Relaxed structures: Sr2SnO4

In Sr2SnO4, one Sn atom in 4 was replaced by Nb, Te or Ta. All runs used one cell of 28 atoms, in which the atoms and the lattice relaxed.

Nb substituting for Sn in Sr2SnO4 (Cmce), 1 in 4, spin-polarized, relaxed in r2SCAN:
28
Lattice="2.8864 -6.2628 -0.0002 5.7209 -0.0232 5.8321 -5.7216 0.0234 5.8326" pbc="T T T"
Sn 0 0 0
O 4.229 -6.061 1.521
O 2.854 -1.999 2.645
Sr 0.057 -1.822 2.83
Sn -2.861 0.012 2.916
Nb 2.86 -0.012 2.916
Sr 2.836 -4.438 2.984
O 0.095 -4.208 3.186
O -1.339 -0.223 4.275
O -4.207 -0.162 4.452
O 1.525 -0.215 4.495
O 2.918 -4.225 5.529
O -2.837 -4.197 5.563
Sr -0.016 -4.415 5.745
Sr 5.709 -4.452 5.763
Sn 0 0 5.832
Sr -2.823 -1.81 5.901
Sr 2.901 -1.847 5.92
O 5.723 -2.065 6.102
O -0.032 -2.038 6.136
O 7.093 -6.1 7.213
O 1.361 -6.048 7.169
O 4.225 -6.04 7.389
O 2.791 -2.054 8.479
Sr 0.05 -1.825 8.68
Sr 2.829 -4.44 8.835
O 0.031 -4.263 9.019
O -1.343 -0.201 10.143

Nb substituting for Sn in Sr2SnO4 (Cmce), 1 in 4, spin-polarized, relaxed in PBEsol:
28
Lattice="2.9057 -6.2568 -0.0044 5.7143 -0.04 5.8196 -5.7174 0.047 5.8226" pbc="T T T"
Sn 0 0 0
O 4.201 -6.04 1.604
O 2.817 -1.996 2.61
Sr 0.097 -1.829 2.819
Sn -2.859 0.023 2.911
Nb 2.857 -0.02 2.91
Sr 2.802 -4.421 2.976
O 0.154 -4.186 3.233
O -1.282 -0.271 4.218
O -4.147 -0.207 4.51
O 1.592 -0.237 4.515
O -2.753 -4.164 5.507
O 2.957 -4.215 5.47
Sr -0.038 -4.388 5.726
Sr 5.669 -4.447 5.74
Sn -0.002 0.004 5.821
Sr 2.94 -1.862 5.911
Sr -2.766 -1.803 5.898
O 5.656 -2.085 6.131
O -0.054 -2.035 6.167
O 1.311 -6.013 7.123
O 7.05 -6.043 7.128
O 4.184 -5.979 7.42
O 2.748 -2.064 8.405
Sr 0.101 -1.829 8.661
Sr 2.805 -4.421 8.819
O 0.086 -4.254 9.028
O -1.298 -0.21 10.034

Te substituting for Sn in Sr2SnO4 (Cmce), 1 in 4, relaxed in r2SCAN:
28
Lattice="2.8805 -6.2745 0.002 5.758 -0.0033 5.9009 -5.7614 -0.0021 5.9043" pbc="T T T"
Sn 0 0 0
O 1.43 -6.053 1.479
O 2.827 -2.12 2.539
Sr -0.02 -1.849 2.868
Sn -2.881 -0.001 2.952
Te 2.879 -0.002 2.95
Sr 2.847 -4.444 3.058
O -0.031 -4.231 3.235
O -1.437 -0.178 4.413
O 1.425 -0.293 4.47
O 4.345 -0.349 4.457
O -2.944 -4.25 5.533
O 2.943 -4.227 5.598
Sr -0.015 -4.433 5.773
Sr 5.768 -4.403 5.863
Sr -2.891 -1.877 5.944
Sn -0.002 -0.003 5.903
Sr 2.892 -1.847 6.035
O -0.066 -2.053 6.209
O 5.821 -2.029 6.274
O 1.452 -5.987 7.337
O 4.314 -6.102 7.394
O -1.468 -5.931 7.35
O 2.909 -2.049 8.572
Sr 0.03 -1.836 8.75
Sr 2.897 -4.431 8.939
O 0.05 -4.16 9.268
O 1.447 -0.226 10.328

Te substituting for Sn in Sr2SnO4 (Cmce), 1 in 4, relaxed in PBEsol:
28
Lattice="2.8738 -6.2118 0.0013 5.7473 -0.0013 5.918 -5.7494 -0.0021 5.92" pbc="T T T"
Sn 0 0 0
O 1.431 -5.952 1.488
O 2.829 -2.102 2.51
Sr -0.026 -1.829 2.866
Sn -2.875 -0.001 2.96
Te 2.874 -0.001 2.959
Sr 2.842 -4.395 3.073
O -0.034 -4.174 3.287
O -1.438 -0.216 4.43
O 4.33 -0.379 4.47
O 1.421 -0.333 4.475
O -2.941 -4.195 5.511
O 2.939 -4.17 5.569
Sr -0.012 -4.388 5.782
Sr 5.756 -4.356 5.868
Sn -0.001 -0.002 5.919
Sr -2.885 -1.86 5.971
Sr 2.884 -1.827 6.057
O -0.068 -2.045 6.271
O 5.813 -2.021 6.328
O 4.309 -5.999 7.409
O 1.45 -5.883 7.364
O -1.458 -5.836 7.369
O 2.906 -2.041 8.552
Sr 0.03 -1.82 8.766
Sr 2.898 -4.386 8.973
O 0.043 -4.113 9.329
O 1.441 -0.263 10.352

Ta substituting for Sn in Sr2SnO4 (Cmce), 1 in 4, relaxed in r2SCAN:
28
Lattice="2.8809 -6.3025 -0.0083 5.7339 -0.0051 5.8672 -5.7346 0.0201 5.8679" pbc="T T T"
Sn 0 0 0
O 1.414 -6.075 1.392
O 4.302 -6.118 1.572
O 2.917 -1.975 2.602
Sr -0.037 -1.824 2.825
Sn -2.867 0.01 2.934
Ta 2.867 -0.003 2.934
Sr 2.812 -4.413 2.995
O 0.062 -4.185 3.235
O 1.522 -0.279 4.379
O -1.384 -0.231 4.374
O 2.915 -4.227 5.5
O -2.801 -4.221 5.573
Sr -0.005 -4.425 5.739
Sr 5.693 -4.444 5.811
Sr -2.813 -1.843 5.916
Sn 0 0.008 5.868
Sr 2.885 -1.862 5.987
O -0.035 -2.06 6.227
O 5.681 -2.067 6.154
O 1.358 -6.008 7.348
O 4.264 -6.056 7.352
O 2.819 -2.102 8.492
Sr 0.069 -1.875 8.732
Sr 2.917 -4.464 8.902
O -0.037 -4.312 9.125
O -1.421 -0.17 10.155
O 1.466 -0.213 10.335

Ta substituting for Sn in Sr2SnO4 (Cmce), 1 in 4, relaxed in PBEsol:
28
Lattice="2.8725 -6.236 -0.0097 5.7199 -0.0024 5.8904 -5.7193 0.0206 5.8898" pbc="T T T"
Sn 0 0 0
O 1.42 -5.952 1.406
O 4.303 -6.024 1.57
O 2.904 -1.966 2.583
Sr -0.041 -1.807 2.827
Sn -2.86 0.01 2.945
Ta 2.86 -0.001 2.945
Sr 2.801 -4.366 3.019
O 0.061 -4.129 3.302
O -1.392 -0.28 4.404
O 1.508 -0.292 4.377
O -2.776 -4.159 5.544
O 2.888 -4.165 5.479
Sr -0.001 -4.378 5.758
Sr 5.679 -4.395 5.812
Sn 0 0.009 5.89
Sr -2.806 -1.823 5.958
Sr 2.874 -1.84 6.012
O 5.649 -2.059 6.227
O -0.015 -2.053 6.291
O 1.365 -5.926 7.393
O 4.266 -5.938 7.366
O 2.812 -2.089 8.468
Sr 0.072 -1.852 8.751
Sr 2.914 -4.411 8.944
O -0.031 -4.252 9.187
O -1.43 -0.194 10.2
O 1.453 -0.266 10.364
